Orthorhombic Zr2Hf2CoIrSi4 from first principles

Zr2Hf2CoIrSi4 was built from ZrTaCoSi2 (I-4m2; itself made from Co2ZrSi2 by substitution) by replacing 50% of the Co by Ir in an ordered pattern, then replacing Ta by Hf.

How was it computed?
Structure relaxed by r2SCAN in a DFT program. Relaxed separately: the hybrid HSE06.

Computing times, on virtual CPUs of a shared AMD EPYC server
Method | k-points | One run
r2SCAN | 7×6×7 | 2.1 min on 2 CPUs
r2SCAN (second run) | 7×6×7 | 11 min on 2 CPUs
HSE06 | 7×6×7 | 89 s on 16 CPUs
HSE12s | 7×6×7 | 82 s on 16 CPUs
PBEsol+DMFT (w2dynamics) | 6×8×8 | not given
One run is the wall time to compute the 10-atom cell from scratch, at fixed geometry with those k-points, plus any analysis of its bands, orbitals and charges, which differs between methods. DMFT's k-points and times are for primitive cells, which can have fewer atoms, and one run covers its bands and all the iterations of its loop.

r2SCAN tends to overstate a metal's moments. HSE06 tends to make a metal's bands too wide and its moments too large, so a GGA is often nearer to measurement. Bulk Zr2Hf2CoIrSi4 was computed with parallel spins. At its relaxed geometry under PBEsol, the lower of two antiparallel starts ends within 15 meV per magnetic atom, so the true order is left open. That test may not hold for r2SCAN, which finds much larger moments.

Where are the atoms?
The crystal is orthorhombic (C222). Its primitive cell in JSON:
{"lattice_angstrom": [[3.912, 3.912, 0.0], [3.9026, -3.9026, 0.0], [-1.956, -1.956, -5.5413]], "species": ["Si", "Si", "Si", "Si", "Ir", "Co", "Zr", "Zr", "Hf", "Hf"], "fractional": [[0.5907, 0.9884, 0.2052], [0.1145, 0.5116, 0.2052], [0.8855, 0.5116, 0.7948], [0.4093, 0.9884, 0.7948], [0.0, 0.25, 0.5], [0.5, 0.75, 0.5], [0.0, 0.0047, 0.0], [0.5, 0.4953, 0.0], [0.5, 0.25, 0.5], [0.0, 0.75, 0.5]]}

What does the calculation predict?
Property | r2SCAN | HSE06
Formation energy (eV/atom) | −0.590 | −0.631
Spin moment per atom (μB) | 0.17 | 0.19
Volume per atom (Å³) | 16.92 | 16.98

It has no band gap in r2SCAN. It has none in HSE06 or HSE12s either. Dynamical mean-field theory (PBEsol+DMFT in w2dynamics; U = 7.3 eV and J = 0.88 eV on Co d) describes the paramagnet at 600 K. Such results depend on U and J. The paramagnet is a Fermi liquid. It has a mass enhancement of 1.3 and no large unscreened d moment.

What is known of its stability?
At 0 K, r2SCAN finds no imaginary vibration at the zone centre.